Relaxed structures: CaTiCl6

In CaTiCl6, every Ti atom was replaced by Mn, Sn or Hf. Each began in the structure of CaTiCl6, and the atoms and the lattice relaxed within its symmetry.

CaTiCl6 (R-3), relaxed in HSE06 (VASP):
{"group": "R-3", "cell": {"a": 6.41, "c": 17.508}, "sites": [["Ca", "3a", 0, 0, 0], ["Cl", "18f", 0.0055, 0.3015, 0.4234], ["Ti", "3b", 0, 0, 0.5]]}

CaTiCl6 (R-3), relaxed in SCAN+rVV10 (VASP):
{"group": "R-3", "cell": {"a": 6.248, "c": 17.319}, "sites": [["Ca", "3a", 0, 0, 0], ["Cl", "18f", 0.0161, 0.6467, 0.0894], ["Ti", "3b", 0, 0, 0.5]]}

CaTiCl6 (R-3), relaxed in TPSSh (VASP):
{"group": "R-3", "cell": {"a": 6.51, "c": 17.539}, "sites": [["Ca", "3a", 0, 0, 0], ["Cl", "18f", 0.0032, 0.2972, 0.5768], ["Ti", "3b", 0, 0, 0.5]]}

CaTiCl6 (R-3), relaxed in LDA (SIESTA):
{"group": "R-3", "cell": {"a": 6.089, "c": 16.797}, "sites": [["Ca", "3a", 0, 0, 0], ["Cl", "18f", 0.0036, 0.3716, 0.0883], ["Ti", "3b", 0, 0, 0.5]]}

CaMnCl6 (R-3), spin-polarized, relaxed in PBEsol (VASP):
{"group": "R-3", "cell": {"a": 6.135, "c": 16.974}, "sites": [["Ca", "3a", 0, 0, 0], ["Cl", "18f", 0.0186, 0.3807, 0.0906], ["Mn", "3b", 0, 0, 0.5]]}

CaMnCl6 (R-3), spin-polarized, relaxed in r2SCAN (VASP):
{"group": "R-3", "cell": {"a": 6.214, "c": 17.209}, "sites": [["Ca", "3a", 0, 0, 0], ["Cl", "18f", 0.0212, 0.6417, 0.0907], ["Mn", "3b", 0, 0, 0.5]]}

CaMnCl6 (R-3), spin-polarized, relaxed in SCAN+rVV10 (VASP):
{"group": "R-3", "cell": {"a": 6.14, "c": 17.06}, "sites": [["Ca", "3a", 0, 0, 0], ["Cl", "18f", 0.017, 0.6372, 0.0905], ["Mn", "3b", 0, 0, 0.5]]}

CaMnCl6 (R-3), spin-polarized, relaxed in TPSSh (VASP):
{"group": "R-3", "cell": {"a": 6.335, "c": 17.221}, "sites": [["Ca", "3a", 0, 0, 0], ["Cl", "18f", 0.016, 0.302, 0.4242], ["Mn", "3b", 0, 0, 0.5]]}

CaMnCl6 (R-3), spin-polarized, relaxed in LDA (SIESTA):
{"group": "R-3", "cell": {"a": 5.974, "c": 16.598}, "sites": [["Ca", "3a", 0, 0, 0], ["Cl", "18f", 0.0048, 0.3821, 0.0899], ["Mn", "3b", 0, 0, 0.5]]}

CaSnCl6 (R-3), relaxed in HSE06 (VASP):
{"group": "R-3", "cell": {"a": 6.503, "c": 17.858}, "sites": [["Ca", "3a", 0, 0, 0], ["Cl", "18f", 0.0089, 0.3124, 0.4215], ["Sn", "3b", 0, 0, 0.5]]}

CaSnCl6 (R-3), relaxed in PBEsol (VASP):
{"group": "R-3", "cell": {"a": 6.373, "c": 17.666}, "sites": [["Ca", "3a", 0, 0, 0], ["Cl", "18f", 0.0089, 0.3607, 0.0873], ["Sn", "3b", 0, 0, 0.5]]}

CaSnCl6 (R-3), relaxed in r2SCAN (VASP):
{"group": "R-3", "cell": {"a": 6.418, "c": 17.825}, "sites": [["Ca", "3a", 0, 0, 0], ["Cl", "18f", 0.0124, 0.6505, 0.0878], ["Sn", "3b", 0, 0, 0.5]]}

CaSnCl6 (R-3), relaxed in SCAN+rVV10 (VASP):
{"group": "R-3", "cell": {"a": 6.345, "c": 17.673}, "sites": [["Ca", "3a", 0, 0, 0], ["Cl", "18f", 0.0074, 0.6458, 0.0875], ["Sn", "3b", 0, 0, 0.5]]}

CaSnCl6 (R-3), relaxed in LDA (SIESTA):
{"group": "R-3", "cell": {"a": 6.207, "c": 17.26}, "sites": [["Ca", "3a", 0, 0, 0], ["Cl", "18f", 0.0109, 0.3695, 0.914], ["Sn", "3b", 0, 0, 0.5]]}

CaHfCl6 (R-3), relaxed in HSE06 (VASP):
{"group": "R-3", "cell": {"a": 6.571, "c": 17.925}, "sites": [["Ca", "3a", 0, 0, 0], ["Cl", "18f", 0.0036, 0.3065, 0.5784], ["Hf", "3b", 0, 0, 0.5]]}

CaHfCl6 (R-3), relaxed in PBEsol (VASP):
{"group": "R-3", "cell": {"a": 6.419, "c": 17.685}, "sites": [["Ca", "3a", 0, 0, 0], ["Cl", "18f", 0.0073, 0.3148, 0.421], ["Hf", "3b", 0, 0, 0.5]]}

CaHfCl6 (R-3), relaxed in r2SCAN (VASP):
{"group": "R-3", "cell": {"a": 6.452, "c": 17.868}, "sites": [["Ca", "3a", 0, 0, 0], ["Cl", "18f", 0.0076, 0.6931, 0.4214], ["Hf", "3b", 0, 0, 0.5]]}

CaHfCl6 (R-3), relaxed in SCAN+rVV10 (VASP):
{"group": "R-3", "cell": {"a": 6.35, "c": 17.702}, "sites": [["Ca", "3a", 0, 0, 0], ["Cl", "18f", 0.011, 0.65, 0.0877], ["Hf", "3b", 0, 0, 0.5]]}

CaHfCl6 (R-3), relaxed in LDA (SIESTA):
{"group": "R-3", "cell": {"a": 6.198, "c": 17.194}, "sites": [["Ca", "3a", 0, 0, 0], ["Cl", "18f", 0.0016, 0.3627, 0.9133], ["Hf", "3b", 0, 0, 0.5]]}

CaSnCl6 (R-3), held on the lattice of CaTiCl6, relaxed in HSE06 (VASP):
{"group": "R-3", "cell": {"a": 6.416, "c": 17.497}, "sites": [["Ca", "3a", 0, 0, 0], ["Cl", "18f", 0.0121, 0.3639, 0.0874], ["Sn", "3b", 0, 0, 0.5]]}

CaSnCl6 (R-3), held on the lattice of CaTiCl6, relaxed in PBEsol (VASP):
{"group": "R-3", "cell": {"a": 6.28, "c": 17.263}, "sites": [["Ca", "3a", 0, 0, 0], ["Cl", "18f", 0.0001, 0.639, 0.9134], ["Sn", "3b", 0, 0, 0.5]]}

CaSnCl6 (R-3), held on the lattice of CaTiCl6, relaxed in r2SCAN (VASP):
{"group": "R-3", "cell": {"a": 6.333, "c": 17.473}, "sites": [["Ca", "3a", 0, 0, 0], ["Cl", "18f", 0.0046, 0.6425, 0.0872], ["Sn", "3b", 0, 0, 0.5]]}

CaSnCl6 (R-3), held on the lattice of CaTiCl6, relaxed in SCAN+rVV10 (VASP):
{"group": "R-3", "cell": {"a": 6.249, "c": 17.311}, "sites": [["Ca", "3a", 0, 0, 0], ["Cl", "18f", 0.0018, 0.3635, 0.913], ["Sn", "3b", 0, 0, 0.5]]}

CaSnCl6 (R-3), held on the lattice of CaTiCl6, relaxed in LDA (SIESTA):
{"group": "R-3", "cell": {"a": 6.09, "c": 16.794}, "sites": [["Ca", "3a", 0, 0, 0], ["Cl", "18f", 0.0193, 0.6432, 0.9145], ["Sn", "3b", 0, 0, 0.5]]}
